Monoclinic Mg3Ge2CN6 from first principles

This crystal was built from MgCN2 (R-3m) by replacing 66.7% of the C by Ge in an ordered pattern.

How was it computed?
We optimised the atoms and lattice with plane-wave r2SCAN in VASP, keeping the symmetry. We then ran the hybrid revPBE0 (VASP) on the result. For comparison we relaxed it with PBEsol (VASP).

Computing times, on virtual CPUs of a shared AMD EPYC server
Method | k-points | One run
r2SCAN (VASP) | 5×5×5 | not given
PBEsol (VASP) | 5×5×5 | not given
revTPSS (VASP) | 5×5×5 | not given
TASK (GPAW) | 5×5×5 | 6.1 min on 4 CPUs
revPBE0 (VASP) | 3×3×3 | not given
One run is the wall time to compute the 12-atom cell from scratch, at fixed geometry with those k-points, plus any analysis of its bands, orbitals and charges, which differs between methods.

The cell's proportions changed by 30% as it relaxed. A machine-learned potential finds that this structure, once disturbed, distorts and gains at least 120 meV per atom. The revPBE0 k-mesh misses a band edge, which was reached by a step of 0.12 eV along the r2SCAN bands. The formation energy's elemental references include diamond-cubic C. revPBE0 is a global hybrid on revPBE. revPBE0 typically makes a semiconductor's gap 0.6 eV too wide.

Where are the atoms?
data_Mg3Ge2CN6
_symmetry_space_group_name_H-M 'C2/m'
_symmetry_Int_Tables_number 12
_cell_length_a 5.642
_cell_length_b 10.067
_cell_length_c 5.237
_cell_angle_alpha 90
_cell_angle_beta 98.74
_cell_angle_gamma 90
loop_
_atom_site_label
_atom_site_fract_x
_atom_site_fract_y
_atom_site_fract_z
Ge1 0 0.1595 0.5
C1 0 0.5 0.5
N1 0.3512 0.3365 0.1974
N2 0.3776 0 0.2833
Mg1 0 0.3288 0
Mg2 0 0 0

What does the calculation predict?
Property | r2SCAN | revPBE0 | PBEsol
Band gap (eV) | 1.95 | 3.43 | 1.61
Formation energy (eV/atom) | −0.278 | n/a | −0.228
Volume per atom (Å³) | 12.25 | n/a | 12.05
Harmonic-mean electron mass (m_e) | 0.479 | n/a | 0.488

In r2SCAN the gap is indirect; the valence edge is mainly N p; the conduction edge is mainly N p, Ge d and N s. The hybrid HSE06 in the program VASP has no result, as its relaxation didn't settle in 14 steps.

What is known of its stability?
At 0 K, PBEsol finds it unstable, with imaginary vibration at the zone centre (down to 111i cm⁻¹).